Computed properties of HfZr3W4Ag4 (I4mm)

This crystal was modelled from HfTaAg (P4/nmm) by replacing Ta by W, then replacing 75% of the Hf by Zr in an ordered pattern.

Method
The geometry is from r2SCAN (our DFT code, 500 eV cutoff) under symmetry constraints. Single-point runs followed with the hybrid HSE06 (our DFT code). Values from PBEsol (our DFT code) follow a separate relaxation.

Computing times, on virtual CPUs of a shared AMD EPYC server
Method | k-points | One run
r2SCAN (our DFT code) | 7×7×7 | 2.2 min on 1 CPU
r2SCAN (VASP) | 7×7×7 | not given
PBEsol (our DFT code) | 7×7×7 | 80 s on 1 CPU
r2SCAN+SOC (our DFT code) | 7×7×7 | 99 s on 4 CPUs
HSE06 (our DFT code) | 7×7×7 | 71 s on 16 CPUs
One run is the wall time to compute the 12-atom cell from scratch, at fixed geometry with those k-points, plus any analysis of its bands, orbitals and charges, which differs between methods.

HSE06 tends to make a metal's bands too wide and its moments too large, so a GGA is often nearer to measurement. The density of states is a broadened average over interpolated bands, and can be 20% or more from the value at the Fermi level itself.

Structure
The crystal is tetragonal (I4mm). Its primitive cell in POSCAR format:
HfZr3W4Ag4
1.0
-3.3051 3.3051 0
-3.3051 -3.3051 0
3.3051 0 9.9783
Ag Zr Hf W
4 3 1 4
Direct
0.212 0.212 0.9241
0.7115 0.7115 0.9229
0.2896 0.7896 0.0792
0.7896 0.2896 0.0792
0.876 0.876 0.2521
0.6234 0.1234 0.7468
0.1234 0.6234 0.7468
0.377 0.377 0.254
0.0364 0.0364 0.5728
0.5362 0.5362 0.5725
0.4624 0.9624 0.4248
0.9624 0.4624 0.4248

Stability
At 0 K, PBEsol finds no imaginary vibration at the zone centre. Its r2SCAN energy of mixing from HfWAg and ZrWAg in the P4/nmm structure is +4 meV/atom.

Properties
Property | Method and value
Formation energy (eV/atom) | r2SCAN gives −0.007, PBEsol gives −0.036
Volume per atom (Å³) | r2SCAN gives 18.17, PBEsol gives 17.71
Bulk modulus (GPa) | PBEsol gives 170
Density of states within 0.4 eV of E_F (states/eV per atom) | r2SCAN gives 0.50, HSE06 gives 0.40, PBEsol gives 0.55
Shear modulus (GPa) | PBEsol gives 62
Debye temperature from elasticity (K) | PBEsol gives 284

It has no band gap in r2SCAN. It has none in HSE06 either. The machine-learned potential PET-OMat-S disagrees on the shear modulus, giving 44 GPa.